Relaxed structures: Mg2Y3In

In Mg2Y3In, every In atom was replaced by Al or Sn. Each began in the structure of Mg2Y3In, and the atoms and the lattice relaxed within its symmetry.

Mg2Y3In (P-3m1), relaxed in PBEsol (VASP):
{"group": "P-3m1", "cell": {"a": 5.277, "c": 6.463}, "sites": [["In", "1b", 0, 0, 0.5], ["Mg", "2d", "1/3", "2/3", 0.845], ["Y", "1a", 0, 0, 0], ["Y", "2d", "1/3", "2/3", 0.3347]]}

Mg2Y3In (P-3m1), relaxed in WC (GPAW):
{"group": "P-3m1", "cell": {"a": 5.272, "c": 6.46}, "sites": [["In", "1b", 0, 0, 0.5], ["Mg", "2d", "1/3", "2/3", 0.8453], ["Y", "1a", 0, 0, 0], ["Y", "2d", "1/3", "2/3", 0.3355]]}

Mg2Y3In (P-3m1), relaxed in vdW-DF-cx (SIESTA):
{"group": "P-3m1", "cell": {"a": 5.3, "c": 6.491}, "sites": [["In", "1b", 0, 0, 0.5], ["Mg", "2d", "1/3", "2/3", 0.846], ["Y", "1a", 0, 0, 0], ["Y", "2d", "1/3", "2/3", 0.3361]]}

Mg2Y3Al (P-3m1), relaxed in WC (GPAW):
{"group": "P-3m1", "cell": {"a": 5.207, "c": 6.386}, "sites": [["Al", "1b", 0, 0, 0.5], ["Mg", "2d", "1/3", "2/3", 0.8432], ["Y", "1a", 0, 0, 0], ["Y", "2d", "1/3", "2/3", 0.3419]]}

Mg2Y3Al (P-3m1), relaxed in vdW-DF-cx (SIESTA):
{"group": "P-3m1", "cell": {"a": 5.235, "c": 6.419}, "sites": [["Al", "1b", 0, 0, 0.5], ["Mg", "2d", "1/3", "2/3", 0.8452], ["Y", "1a", 0, 0, 0], ["Y", "2d", "1/3", "2/3", 0.3429]]}

Mg2Y3Sn (P-3m1), relaxed in WC (GPAW):
{"group": "P-3m1", "cell": {"a": 5.255, "c": 6.453}, "sites": [["Mg", "2d", "1/3", "2/3", 0.8548], ["Sn", "1b", 0, 0, 0.5], ["Y", "1a", 0, 0, 0], ["Y", "2d", "1/3", "2/3", 0.3407]]}

Mg2Y3Sn (P-3m1), relaxed in vdW-DF-cx (SIESTA):
{"group": "P-3m1", "cell": {"a": 5.283, "c": 6.487}, "sites": [["Mg", "2d", "1/3", "2/3", 0.8564], ["Sn", "1b", 0, 0, 0.5], ["Y", "1a", 0, 0, 0], ["Y", "2d", "1/3", "2/3", 0.3414]]}

Mg2Y3Al (P-3m1), held on the lattice of Mg2Y3In, relaxed in r2SCAN (VASP):
{"group": "P-3m1", "cell": {"a": 5.344, "c": 6.554}, "sites": [["Al", "1b", 0, 0, 0.5], ["Mg", "2d", "1/3", "2/3", 0.8471], ["Y", "1a", 0, 0, 0], ["Y", "2d", "1/3", "2/3", 0.3435]]}

Mg2Y3Al (P-3m1), held on the lattice of Mg2Y3In, relaxed in PBEsol (VASP):
{"group": "P-3m1", "cell": {"a": 5.277, "c": 6.463}, "sites": [["Al", "1b", 0, 0, 0.5], ["Mg", "2d", "1/3", "2/3", 0.8443], ["Y", "1a", 0, 0, 0], ["Y", "2d", "1/3", "2/3", 0.3424]]}

Mg2Y3Al (P-3m1), held on the lattice of Mg2Y3In, relaxed in WC (GPAW):
{"group": "P-3m1", "cell": {"a": 5.272, "c": 6.46}, "sites": [["Al", "1b", 0, 0, 0.5], ["Mg", "2d", "1/3", "2/3", 0.8445], ["Y", "1a", 0, 0, 0], ["Y", "2d", "1/3", "2/3", 0.3428]]}

Mg2Y3Al (P-3m1), held on the lattice of Mg2Y3In, relaxed in vdW-DF-cx (SIESTA):
{"group": "P-3m1", "cell": {"a": 5.3, "c": 6.491}, "sites": [["Al", "1b", 0, 0, 0.5], ["Mg", "2d", "1/3", "2/3", 0.8462], ["Y", "1a", 0, 0, 0], ["Y", "2d", "1/3", "2/3", 0.3437]]}
